Relaxed structures: HfTi3O8

In HfTi3O8, one Ti atom in 9 (site 1 of 2) was replaced by V or Sn. All runs used one cell of 36 atoms, in which the atoms and the lattice relaxed.

V substituting for Ti (site 1 of 2) in HfTi3O8 (Immm), 1 in 9, spin-polarized, relaxed in r2SCAN:
{"group": "Immm", "cell": {"a": 6.555, "b": 6.594, "c": 18.132}, "sites": [["Hf", "2b", 0, 0.5, 0.5], ["Hf", "4j", 0, 0.5, 0.1651], ["O", "4g", 0, 0.1996, 0], ["O", "4h", 0, 0.1889, 0.5], ["O", "8l", 0, 0.1883, 0.1663], ["O", "8l", 0, 0.1926, 0.333], ["O", "8m", 0.1997, 0.5, 0.2543], ["O", "8m", 0.2002, 0.5, 0.4121], ["O", "8m", 0.201, 0.5, 0.0782], ["Ti", "4i", 0, 0, 0.0847], ["Ti", "4i", 0, 0, 0.2509], ["Ti", "4i", 0, 0, 0.4176], ["Ti", "4j", 0, 0.5, 0.3326], ["V", "2d", 0, 0.5, 0]]}

V substituting for Ti (site 1 of 2) in HfTi3O8 (Immm), 1 in 9, spin-polarized, relaxed in PBEsol (doubtful: this method may have relaxed the cell to another structure than the given one):
{"group": "Immm", "cell": {"a": 6.549, "b": 6.592, "c": 18.019}, "sites": [["Hf", "2b", 0, 0.5, 0.5], ["Hf", "4j", 0, 0.5, 0.1652], ["O", "4g", 0, 0.1958, 0], ["O", "4h", 0, 0.1887, 0.5], ["O", "8l", 0, 0.1889, 0.1664], ["O", "8l", 0, 0.1926, 0.3332], ["O", "8m", 0.1995, 0.5, 0.0764], ["O", "8m", 0.1997, 0.5, 0.254], ["O", "8m", 0.2001, 0.5, 0.4118], ["Ti", "4i", 0, 0, 0.0836], ["Ti", "4i", 0, 0, 0.2507], ["Ti", "4i", 0, 0, 0.4175], ["Ti", "4j", 0, 0.5, 0.3327], ["V", "2d", 0, 0.5, 0]]}

V substituting for Ti (site 1 of 2) in HfTi3O8 (Immm), 1 in 9, spin-polarized, relaxed in r2SCAN+D3(BJ)-ATM:
{"group": "Immm", "cell": {"a": 6.542, "b": 6.581, "c": 18.113}, "sites": [["Hf", "2b", 0, 0.5, 0.5], ["Hf", "4j", 0, 0.5, 0.1651], ["O", "4g", 0, 0.1998, 0], ["O", "4h", 0, 0.189, 0.5], ["O", "8l", 0, 0.1883, 0.1663], ["O", "8l", 0, 0.1929, 0.333], ["O", "8m", 0.1999, 0.5, 0.2543], ["O", "8m", 0.2004, 0.5, 0.4121], ["O", "8m", 0.2012, 0.5, 0.0782], ["Ti", "4i", 0, 0, 0.0847], ["Ti", "4i", 0, 0, 0.2509], ["Ti", "4i", 0, 0, 0.4175], ["Ti", "4j", 0, 0.5, 0.3326], ["V", "2d", 0, 0.5, 0]]}

Sn substituting for Ti (site 1 of 2) in HfTi3O8 (Immm), 1 in 9, relaxed in r2SCAN:
{"group": "Immm", "cell": {"a": 6.586, "b": 6.629, "c": 18.28}, "sites": [["Hf", "2b", 0, 0.5, 0.5], ["Hf", "4j", 0, 0.5, 0.1698], ["O", "4g", 0, 0.1873, 0], ["O", "4h", 0, 0.1878, 0.5], ["O", "8l", 0, 0.1884, 0.1663], ["O", "8l", 0, 0.1925, 0.3319], ["O", "8m", 0.1985, 0.5, 0.4122], ["O", "8m", 0.2002, 0.5, 0.2558], ["O", "8m", 0.2058, 0.5, 0.0837], ["Sn", "2d", 0, 0.5, 0], ["Ti", "4i", 0, 0, 0.0855], ["Ti", "4i", 0, 0, 0.251], ["Ti", "4i", 0, 0, 0.4167], ["Ti", "4j", 0, 0.5, 0.3344]]}

Sn substituting for Ti (site 1 of 2) in HfTi3O8 (Immm), 1 in 9, relaxed in PBEsol:
{"group": "Immm", "cell": {"a": 6.582, "b": 6.619, "c": 18.21}, "sites": [["Hf", "2b", 0, 0.5, 0.5], ["Hf", "4j", 0, 0.5, 0.1702], ["O", "4g", 0, 0.1866, 0], ["O", "4h", 0, 0.1877, 0.5], ["O", "8l", 0, 0.1884, 0.1663], ["O", "8l", 0, 0.1926, 0.3318], ["O", "8m", 0.1985, 0.5, 0.4121], ["O", "8m", 0.2005, 0.5, 0.2562], ["O", "8m", 0.2066, 0.5, 0.0842], ["Sn", "2d", 0, 0.5, 0], ["Ti", "4i", 0, 0, 0.0857], ["Ti", "4i", 0, 0, 0.2513], ["Ti", "4i", 0, 0, 0.4167], ["Ti", "4j", 0, 0.5, 0.3346]]}

Sn substituting for Ti (site 1 of 2) in HfTi3O8 (Immm), 1 in 9, relaxed in r2SCAN+D3(BJ)-ATM:
{"group": "Immm", "cell": {"a": 6.573, "b": 6.615, "c": 18.26}, "sites": [["Hf", "2b", 0, 0.5, 0.5], ["Hf", "4j", 0, 0.5, 0.1699], ["O", "4g", 0, 0.1874, 0], ["O", "4h", 0, 0.1878, 0.5], ["O", "8l", 0, 0.1884, 0.1664], ["O", "8l", 0, 0.1928, 0.3319], ["O", "8m", 0.1987, 0.5, 0.4122], ["O", "8m", 0.2004, 0.5, 0.2558], ["O", "8m", 0.2059, 0.5, 0.0837], ["Sn", "2d", 0, 0.5, 0], ["Ti", "4i", 0, 0, 0.0854], ["Ti", "4i", 0, 0, 0.2509], ["Ti", "4i", 0, 0, 0.4167], ["Ti", "4j", 0, 0.5, 0.3344]]}
